Relaxed structures: HfZrC2

In strained HfZrC2, one Zr atom in 8 was replaced by Y or Mo. All runs used one cell of 32 atoms, in which the atoms and the lattice normal to the strained plane relaxed.

Y substituting for Zr in HfZrC2 (R-3m), under +1% of biaxial strain in the (0001) plane ({111} on the underlying cubic axes), 1 in 8, relaxed in PBE:
{"group": "R3m", "cell": {"a": 6.685, "c": 32.439}, "sites": [["C", "3a", 0, 0, 0.0002], ["C", "3a", 0, 0, 0.2511], ["C", "3a", 0, 0, 0.4999], ["C", "3a", 0, 0, 0.7489], ["C", "9b", 0.0008, 0.5004, 0.0004], ["C", "9b", 0.0078, 0.5039, 0.2523], ["C", "9b", 0.1671, 0.3342, 0.082], ["C", "9b", 0.1708, 0.3417, 0.832], ["Hf", "3a", 0, 0, 0.3746], ["Hf", "3a", 0, 0, 0.6259], ["Hf", "9b", 0, 0.5, 0.3746], ["Hf", "9b", 0.1669, 0.3339, 0.959], ["Y", "3a", 0, 0, 0.8754], ["Zr", "3a", 0, 0, 0.1241], ["Zr", "9b", 0, 0.5, 0.8754], ["Zr", "9b", 0.0006, 0.5003, 0.1243]]}

Mo substituting for Zr in HfZrC2 (R-3m), under +1% of biaxial strain in the (0001) plane ({111} on the underlying cubic axes), 1 in 8, relaxed in PBE:
{"group": "R3m", "cell": {"a": 6.685, "c": 31.982}, "sites": [["C", "3a", 0, 0, 0.2504], ["C", "3a", 0, 0, 0.5005], ["C", "3a", 0, 0, 0.7494], ["C", "3a", 0, 0, 0.9995], ["C", "9b", 0.0009, 0.5004, 0.7495], ["C", "9b", 0.011, 0.5055, 0.5015], ["C", "9b", 0.1669, 0.3338, 0.3329], ["C", "9b", 0.1704, 0.3408, 0.583], ["Hf", "3a", 0, 0, 0.3746], ["Hf", "3a", 0, 0, 0.6247], ["Hf", "9b", 0.002, 0.501, 0.6249], ["Hf", "9b", 0.1667, 0.3333, 0.708], ["Mo", "3a", 0, 0, 0.8743], ["Zr", "3a", 0, 0, 0.1256], ["Zr", "9b", 0.1669, 0.3339, 0.2089], ["Zr", "9b", 0.1672, 0.3344, 0.4584]]}
